Crystal record: C4H9NS3 (P212121)

This crystal was modelled from C4H9NO3 (P212121) by replacing O by S.

Method
HSE06+D3: hybrid DFT (VASP), gave the structure
r2SCAN+D3(BJ): meta-GGA DFT (our DFT code), relaxed for itself

Computing times, on virtual CPUs of a shared AMD EPYC server
Method | k-points | One run
HSE06+D3 (VASP) | 3×2×2 | not given
r2SCAN+D3(BJ) (our DFT code) | 4×3×2 | 2.9 min on 2 CPUs
r2SCAN+D4 (our DFT code) | 4×3×2 | 2.2 min on 2 CPUs
DD-PBE0 (our DFT code) | 2×2×1 | 1.9 min on 2 CPUs
One run is the wall time to compute the 68-atom cell from scratch, at fixed geometry with those k-points, plus any analysis of its bands, orbitals and charges, which differs between methods. One run of DD-PBE0 (our DFT code) leaves out the run for its permittivity. Semilocal runs correct the energies, forces and stresses of HSE06+D3 (VASP) for a coarse k-mesh, and a single run's time leaves them out.

An atom moved by 1.1 Å as the cell relaxed, so its bonds may not be those that it was built with. The formation energy's elemental references include diamond-cubic C and the S8 molecule. HSE06+D3 (VASP): In tests on layered crystals, this functional mostly had a layer's own lattice within 1%, but put the layers 2 to 3% too far apart. The HSE06+D3 k-mesh is coarse, which can put its gap about 0.05 eV off.

Structure
The crystal is orthorhombic, P212121 (No. 19), with a = 6.093 Å, b = 8.097 Å, c = 16.714 Å. Its sites are H 4a (0.073, 0.684, 0.3153), 4a (0.878, 0.281, 0.0986), 4a (0.271, 0.146, 0.8154), 4a (0.483, 0.217, 0.1174), 4a (0.172, 0.448, 0.3989), 4a (0.308, 0.526, 0.0529), 4a (0.452, 0.279, 0.4711), 4a (0.011, 0.205, 0.6322), 4a (0.161, 0.086, 0.5620); C 4a (0.540, 0.071, 0.2222), 4a (0.614, 0.139, 0.1414), 4a (0.671, 0.000, 0.0822), 4a (0.500, 0.364, 0.4238); N 4a (0.810, 0.247, 0.1521); S 4a (0.266, 0.512, 0.2148), 4a (0.269, 0.059, 0.2367), 4a (0.213, 0.400, 0.0146).

Properties
Property | HSE06+D3 | r2SCAN+D3(BJ)
Band gap (eV) | 2.64 | 1.83
Formation energy (eV/atom) | n/a | −0.133
Volume per atom (Å³) | 12.13 | 11.94
Harmonic-mean electron mass (m_e) | 1.569 | n/a

In HSE06+D3 the gap is direct; the valence edge is mainly S p; the conduction edge is mainly C p and S p. The hybrid DD-PBE0 in our DFT code disagrees on the band gap, giving 3.91 eV.

Stability
At 0 K, the machine-learned potential MACE-MPA-0+D3(BJ) finds a vibration that is very soft or unstable.